Relaxed structures: VMo

In VMo, every Mo atom was replaced by Al, Nb or Ta. Each began in the structure of VMo, and the atoms and the lattice relaxed within its symmetry.

VMo (Cmmm), relaxed in WC (Quantum ESPRESSO):
{"group": "Cmmm", "cell": {"a": 3.051, "b": 4.408, "c": 4.208}, "sites": [["Mo", "2c", 0, 0.5, 0.5], ["V", "2a", 0, 0, 0]]}

VMo (Cmmm), relaxed in OFR2 (VASP):
{"group": "Cmmm", "cell": {"a": 3.058, "b": 4.421, "c": 4.213}, "sites": [["Mo", "2c", 0, 0.5, 0.5], ["V", "2a", 0, 0, 0]]}

VMo (Cmmm), relaxed in r2SCAN+D3(BJ)-ATM (our DFT code):
{"group": "Cmmm", "cell": {"a": 3.061, "b": 4.435, "c": 4.208}, "sites": [["Mo", "2c", 0, 0.5, 0.5], ["V", "2a", 0, 0, 0]]}

VAl (Cmmm), relaxed in WC (Quantum ESPRESSO):
{"group": "Cmmm", "cell": {"a": 3.507, "b": 3.92, "c": 4.029}, "sites": [["Al", "2c", 0, 0.5, 0.5], ["V", "2a", 0, 0, 0]]}

VAl (Cmmm), relaxed in OFR2 (VASP):
{"group": "Cmmm", "cell": {"a": 3.542, "b": 3.895, "c": 4.022}, "sites": [["Al", "2c", 0, 0.5, 0.5], ["V", "2a", 0, 0, 0]]}

VAl (Cmmm), relaxed in r2SCAN+D3(BJ)-ATM (our DFT code):
{"group": "Cmmm", "cell": {"a": 3.536, "b": 3.897, "c": 4.025}, "sites": [["Al", "2c", 0, 0.5, 0.5], ["V", "2a", 0, 0, 0]]}

VNb (Cmmm), relaxed in r2SCAN (our DFT code):
{"group": "Cmmm", "cell": {"a": 3.202, "b": 4.673, "c": 4.211}, "sites": [["Nb", "2c", 0, 0.5, 0.5], ["V", "2a", 0, 0, 0]]}

VNb (Cmmm), relaxed in WC (Quantum ESPRESSO):
{"group": "Cmmm", "cell": {"a": 3.173, "b": 4.616, "c": 4.204}, "sites": [["Nb", "2c", 0, 0.5, 0.5], ["V", "2a", 0, 0, 0]]}

VNb (Cmmm), relaxed in OFR2 (VASP):
{"group": "Cmmm", "cell": {"a": 3.181, "b": 4.624, "c": 4.213}, "sites": [["Nb", "2c", 0, 0.5, 0.5], ["V", "2a", 0, 0, 0]]}

VNb (Cmmm), relaxed in r2SCAN+D3(BJ)-ATM (our DFT code):
{"group": "Cmmm", "cell": {"a": 3.192, "b": 4.66, "c": 4.196}, "sites": [["Nb", "2c", 0, 0.5, 0.5], ["V", "2a", 0, 0, 0]]}

VTa (Cmmm), relaxed in r2SCAN (our DFT code):
{"group": "Cmmm", "cell": {"a": 3.202, "b": 4.59, "c": 4.308}, "sites": [["Ta", "2c", 0, 0.5, 0.5], ["V", "2a", 0, 0, 0]]}

VTa (Cmmm), relaxed in WC (Quantum ESPRESSO):
{"group": "Cmmm", "cell": {"a": 3.178, "b": 4.564, "c": 4.282}, "sites": [["Ta", "2c", 0, 0.5, 0.5], ["V", "2a", 0, 0, 0]]}

VTa (Cmmm), relaxed in OFR2 (VASP):
{"group": "Cmmm", "cell": {"a": 3.187, "b": 4.566, "c": 4.295}, "sites": [["Ta", "2c", 0, 0.5, 0.5], ["V", "2a", 0, 0, 0]]}

VTa (Cmmm), relaxed in r2SCAN+D3(BJ)-ATM (our DFT code):
{"group": "Cmmm", "cell": {"a": 3.193, "b": 4.586, "c": 4.283}, "sites": [["Ta", "2c", 0, 0.5, 0.5], ["V", "2a", 0, 0, 0]]}

VTa (Cmmm), held on the lattice of VMo, relaxed in r2SCAN (our DFT code):
{"group": "Cmmm", "cell": {"a": 3.07, "b": 4.445, "c": 4.218}, "sites": [["Ta", "2c", 0, 0.5, 0.5], ["V", "2a", 0, 0, 0]]}

VTa (Cmmm), held on the lattice of VMo, relaxed in PBEsol (our DFT code):
{"group": "Cmmm", "cell": {"a": 3.047, "b": 4.4, "c": 4.205}, "sites": [["Ta", "2c", 0, 0.5, 0.5], ["V", "2a", 0, 0, 0]]}

VTa (Cmmm), held on the lattice of VMo, relaxed in WC (Quantum ESPRESSO):
{"group": "Cmmm", "cell": {"a": 3.052, "b": 4.408, "c": 4.208}, "sites": [["Ta", "2c", 0, 0.5, 0.5], ["V", "2a", 0, 0, 0]]}

VTa (Cmmm), held on the lattice of VMo, relaxed in OFR2 (VASP):
{"group": "Cmmm", "cell": {"a": 3.058, "b": 4.421, "c": 4.212}, "sites": [["Ta", "2c", 0, 0.5, 0.5], ["V", "2a", 0, 0, 0]]}

VTa (Cmmm), held on the lattice of VMo, relaxed in r2SCAN+D3(BJ)-ATM (our DFT code):
{"group": "Cmmm", "cell": {"a": 3.061, "b": 4.434, "c": 4.208}, "sites": [["Ta", "2c", 0, 0.5, 0.5], ["V", "2a", 0, 0, 0]]}
